Relaxed structures: VRu2Zn

Superlattices of VRu2Zn and NbRu2Zn were built with (001) interfaces. Each has n planes of V and then n of Nb, and n was varied. Each stands free: its atoms and lattice relaxed, so the two kinds of layer share one in-plane lattice. The two pure crystals are given unstrained, in the same structure.

VRu2Zn (P4/mmm), relaxed in PBEsol (VASP):
{"group": "P4/mmm", "cell": {"a": 2.974, "c": 5.942}, "sites": [["Ru", "2h", 0.5, 0.5, 0.2421], ["V", "1a", 0, 0, 0], ["Zn", "1b", 0, 0, 0.5]]}

NbVRu4Zn2 (P4/mmm), 1 + 1 superlattice, relaxed in PBEsol (VASP):
{"group": "P4/mmm", "cell": {"a": 3.057, "c": 11.758}, "sites": [["Nb", "1a", 0, 0, 0], ["Ru", "2h", 0.5, 0.5, 0.1305], ["Ru", "2h", 0.5, 0.5, 0.3797], ["V", "1b", 0, 0, 0.5], ["Zn", "2g", 0, 0, 0.2559]]}

NbVRu4Zn2 (P4/mmm), 2 + 2 superlattice, relaxed in r2SCAN (VASP):
{"group": "P4/mmm", "cell": {"a": 3.076, "c": 23.646}, "sites": [["Nb", "2g", 0, 0, 0.1277], ["Ru", "2h", 0.5, 0.5, 0.0626], ["Ru", "2h", 0.5, 0.5, 0.1928], ["Ru", "2h", 0.5, 0.5, 0.3177], ["Ru", "2h", 0.5, 0.5, 0.4379], ["V", "2g", 0, 0, 0.3778], ["Zn", "1a", 0, 0, 0], ["Zn", "1b", 0, 0, 0.5], ["Zn", "2g", 0, 0, 0.2556]]}

NbVRu4Zn2 (P4/mmm), 2 + 2 superlattice, relaxed in PBEsol (VASP):
{"group": "P4/mmm", "cell": {"a": 3.06, "c": 23.473}, "sites": [["Nb", "2g", 0, 0, 0.1278], ["Ru", "2h", 0.5, 0.5, 0.0626], ["Ru", "2h", 0.5, 0.5, 0.193], ["Ru", "2h", 0.5, 0.5, 0.3178], ["Ru", "2h", 0.5, 0.5, 0.438], ["V", "2g", 0, 0, 0.3778], ["Zn", "1a", 0, 0, 0], ["Zn", "1b", 0, 0, 0.5], ["Zn", "2g", 0, 0, 0.2557]]}

NbRu2Zn (P4/mmm), relaxed in PBEsol (VASP):
{"group": "P4/mmm", "cell": {"a": 3.119, "c": 5.886}, "sites": [["Nb", "1a", 0, 0, 0], ["Ru", "2h", 0.5, 0.5, 0.2569], ["Zn", "1b", 0, 0, 0.5]]}
